Relaxed structures: CoPt4Cu3

In CoPt4Cu3, every Cu atom was replaced by Fe or Ge. Each began in the structure of CoPt4Cu3, and the atoms and the lattice relaxed within its symmetry.

CoPt4Cu3 (I4/mmm), spin-polarized, relaxed in SOGGA (VASP):
{"group": "I4/mmm", "cell": {"a": 3.837, "c": 14.193}, "sites": [["Co", "2a", 0, 0, 0], ["Cu", "2b", 0, 0, 0.5], ["Cu", "4e", 0, 0, 0.2501], ["Pt", "8g", 0, 0.5, 0.1235]]}

CoPt4Cu3 (I4/mmm), spin-polarized, relaxed in r2SCAN (our DFT code):
{"group": "I4/mmm", "cell": {"a": 3.891, "c": 14.282}, "sites": [["Co", "2a", 0, 0, 0], ["Cu", "2b", 0, 0, 0.5], ["Cu", "4e", 0, 0, 0.2499], ["Pt", "8g", 0, 0.5, 0.124]]}

CoPt4Ge3 (I4/mmm), spin-polarized, unstable to distortion according to a learned potential, relaxed in SOGGA (VASP):
{"group": "I4/mmm", "cell": {"a": 4.613, "c": 10.985}, "sites": [["Co", "2a", 0, 0, 0], ["Ge", "2b", 0, 0, 0.5], ["Ge", "4e", 0, 0, 0.2308], ["Pt", "8g", 0, 0.5, 0.1207]]}

CoPt4Ge3 (I4/mmm), spin-polarized, unstable to distortion according to a learned potential, relaxed in r2SCAN (our DFT code):
{"group": "I4/mmm", "cell": {"a": 4.68, "c": 11.072}, "sites": [["Co", "2a", 0, 0, 0], ["Ge", "2b", 0, 0, 0.5], ["Ge", "4e", 0, 0, 0.2289], ["Pt", "8g", 0, 0.5, 0.1212]]}

CoPt4Ge3 (I4/mmm), held on the lattice of CoPt4Cu3, spin-polarized, relaxed in PBEsol (our DFT code):
{"group": "I4/mmm", "cell": {"a": 3.854, "c": 14.234}, "sites": [["Co", "2a", 0, 0, 0], ["Ge", "2b", 0, 0, 0.5], ["Ge", "4e", 0, 0, 0.2462], ["Pt", "8g", 0, 0.5, 0.1231]]}

CoPt4Ge3 (I4/mmm), held on the lattice of CoPt4Cu3, spin-polarized, relaxed in SOGGA (VASP):
{"group": "I4/mmm", "cell": {"a": 3.837, "c": 14.193}, "sites": [["Co", "2a", 0, 0, 0], ["Ge", "2b", 0, 0, 0.5], ["Ge", "4e", 0, 0, 0.2464], ["Pt", "8g", 0, 0.5, 0.1235]]}

CoPt4Ge3 (I4/mmm), held on the lattice of CoPt4Cu3, spin-polarized, relaxed in r2SCAN (our DFT code):
{"group": "I4/mmm", "cell": {"a": 3.891, "c": 14.283}, "sites": [["Co", "2a", 0, 0, 0], ["Ge", "2b", 0, 0, 0.5], ["Ge", "4e", 0, 0, 0.247], ["Pt", "8g", 0, 0.5, 0.1213]]}
